Magnetic moments of Hf4IrNi (F-43m)

The starting structure is that of Hf4RhNi (F-43m), with Rh replaced by Ir.

Method
VASP relaxed the atoms and the lattice in PBE, with PBE PAW potentials (Ni_pv, Hf_pv, Ir), a 520 eV cutoff, Gaussian smearing of 0.1 eV and 4×4×4 k-points along the computed cell's own vectors. The spins are collinear and spin–orbit coupling is left out, so no moment has an orbital part. An atom's moment is the part within a sphere round it, so the atoms' moments needn't add up to the cell's.

Computing times, on virtual CPUs of a shared server
Method | k-points | Work | Runs | Total CPU time
PBE (VASP) | 4×4×4 | 1 cell of 24 atoms, relaxed | 6 | 5.4 h
A total includes any relaxation, mostly from another method's geometry, and further runs for band edges, spin states, other properties or references, whose cells and meshes can differ.

The PBE formation energy is against the pure elements, each relaxed by the same method, and has no fitted corrections. In a test on known compounds, such values lay typically 0.05 eV per atom from measured enthalpies, and over 0.18 in one case of ten. It doesn't show whether the crystal is stable against other compounds.

Structure
The crystal is cubic, F-43m (No. 216), with a = 12.169 Å. These and the sites are of the conventional cell, and the computed one has 24 atoms.

Element | Site | Position | Spin moment in PBE (μB)
Ni | 16e | 0.1056, 0.1056, 0.8944 | 0.00
Hf | 16e | 0.1086, 0.1086, 0.1086 | 0.00
Hf | 24f | 0, 0, 0.3141 | 0.00
Hf | 24g | 0.0526, 1/4, 3/4 | 0.00
Ir | 16e | 0.1664, 0.1664, 0.3336 | 0.00

Results
Property | Method and value
Net spin moment of the 24-atom cell | PBE gives 0.00 μB
Formation energy | PBE gives −0.561 eV/atom
Volume | PBE gives 18.77 Å³ per atom

In PBE the state given has no atom with a moment of 0.1 μB or more, and no gap or one of under 0.1 eV. Its spins started with sizes of 1.5 μB on Ni. The crystal was first relaxed from a start with parallel spins, and two other patterns of signs were then tried at that geometry. Both ended with much the same moments as the first. An order that wasn't tried may lie lower. The relaxation kept the symmetry of the atoms and their starting spins. Any distortions of under 0.02 Å were then averaged out.